Crystal record: Rb2LiLuF6 (Fm-3m)

This crystal was built from Rb2LiScF6 (Fm-3m) by replacing Sc by Lu.

HSE06: hybrid DFT (VASP), gave the structure
r2SCAN: meta-GGA DFT (VASP), relaxed for itself
PET-MAD-S 1.6: machine-learned potential, relaxed for itself
TASK: meta-GGA DFT (VASP), at the HSE06 geometry

Computing times, on virtual CPUs of a shared Intel Xeon server
Method | k-points | One run
HSE06 (VASP) | 3×3×3 | 5.4 min on 6 CPUs
r2SCAN (VASP) | 5×5×5 | 6.6 min on 1 CPU
TASK (VASP) | 5×5×5 | 5.6 min on 1 CPU
HSE06+BSE (VASP) | 4×4×4 | 8 min on 16 CPUs
PET-MAD-S 1.6 | n/a | under 1 s on 1 CPU
One run is the wall time to compute the 10-atom cell from scratch, at fixed geometry with those k-points, plus any analysis of its bands, orbitals and charges, which differs between methods. Semilocal runs correct the energies, forces and stresses of HSE06 (VASP) for a coarse k-mesh, and a single run's time leaves them out. The time of a method with +BSE in its name includes its semilocal bands and screening, but not the run whose gap it borrows.

TASK is a meta-GGA for band gaps, whose exchange depends strongly on the kinetic energy density, with LDA correlation. The HSE06 k-mesh is coarse, which can put its gap about 0.05 eV off.

data_Rb2LiLuF6
_symmetry_space_group_name_H-M 'Fm-3m'
_symmetry_Int_Tables_number 225
_cell_length_a 8.557
_cell_length_b 8.557
_cell_length_c 8.557
_cell_angle_alpha 90
_cell_angle_beta 90
_cell_angle_gamma 90
loop_
_atom_site_label
_atom_site_fract_x
_atom_site_fract_y
_atom_site_fract_z
Li1 0 0 0
F1 0 0 0.2495
Lu1 0 0 0.5
Rb1 0.25 0.25 0.25

Li has 6 F at 2.14 Å; Lu has 6 F at 2.14 Å.

Property | Method and value
Band gap (eV) | HSE06 gives 9.06, r2SCAN gives 7.23, TASK gives 9.81
Formation energy (eV/atom) | HSE06 gives −3.458, r2SCAN gives −3.612, PET-MAD-S 1.6 gives −3.633
Volume per atom (Å³) | HSE06 gives 15.67, r2SCAN gives 15.11, PET-MAD-S 1.6 gives 15.03
Bulk modulus (GPa) | PET-MAD-S 1.6 gives 46
Harmonic-mean electron mass (m_e) | r2SCAN gives 0.502, TASK gives 0.557
Shear modulus (GPa) | PET-MAD-S 1.6 gives 23
Debye temperature from elasticity (K) | PET-MAD-S 1.6 gives 283
Highest TO phonon at Γ (cm⁻¹) | PET-MAD-S 1.6 gives 491

In HSE06 the valence edge is mainly F p; the conduction edge is mainly Rb s, F s and Lu s.

At 0 K, PBEsol in the program VASP finds no imaginary vibration at the zone centre.